Relaxed structures: ZrSnS4

The outermost plane of S on both faces of a (110) film of ZrSnS4 was replaced by Se or Te. The film has 18 atoms in its cell. They relaxed, at the in-plane lattice that an earlier step gave it.

A (110) film of ZrSnS4, about 8 Å thick ({100} on the underlying cubic axes), relaxed in PBEsol (VASP):
18
Lattice="7.3395 -0.0005 0 -0.1232 7.3385 0 0 0 18.2011" pbc="T T F"
S 5.629 5.874 6.114
S 5.067 2.006 6.393
S 1.755 1.69 6.462
S 1.887 5.554 6.62
Zr 3.642 7.219 6.745
Sn 6.93 0.516 6.778
S 3.603 3.626 9.02
S 7.275 3.706 9.006
Sn 1.815 1.846 9.101
Zr 1.754 5.515 9.101
S 0.027 0.066 9.181
S 3.572 7.324 9.195
Sn 4.04 3.175 11.423
Zr 7.205 3.811 11.456
S 1.621 5.476 11.581
S 1.876 2.001 11.739
S 5.903 1.686 11.808
S 5.218 5.156 12.087

A (110) film of ZrSnS4, about 8 Å thick ({100} on the underlying cubic axes), with Se for the outermost S, relaxed in PBEsol (VASP):
18
Lattice="7.3395 -0.0005 0 -0.1232 7.3385 0 0 0 18.9737" pbc="T T F"
Se 5.639 5.753 6.383
S 1.77 1.709 6.834
S 5.097 2.005 6.77
S 1.936 5.517 7.007
Sn 6.954 0.502 7.116
Zr 3.607 7.26 7.135
S 3.602 3.629 9.443
S -0.061 3.699 9.392
S 0.029 0.063 9.531
Sn 1.815 1.846 9.487
Zr 1.754 5.515 9.487
S 3.568 7.331 9.582
Zr 7.24 3.77 11.839
Sn 4.016 3.189 11.857
S 1.571 5.514 11.966
S 1.861 1.983 12.14
S 5.873 1.686 12.204
Se 5.208 5.277 12.591

A (110) film of ZrSnS4, about 8 Å thick ({100} on the underlying cubic axes), with Te for the outermost S, relaxed in PBEsol (VASP):
18
Lattice="7.3395 -0.0005 0 -0.1232 7.3385 0 0 0 18.9737" pbc="T T F"
Te 5.651 5.522 6.24
S 5.174 1.946 6.703
S 1.813 1.738 6.808
Sn 7.032 0.438 7.028
S 2.018 5.456 7.007
Zr 3.561 7.314 7.145
S -0.053 3.687 9.385
S 0.032 0.055 9.472
Sn 1.815 1.846 9.487
S 3.599 3.637 9.501
Zr 1.754 5.515 9.487
S 3.683 0.005 9.589
Zr -0.054 3.717 11.829
Sn 3.939 3.253 11.946
S 1.49 5.574 11.966
S 1.818 1.954 12.165
S 5.796 1.746 12.27
Te 5.196 5.508 12.734
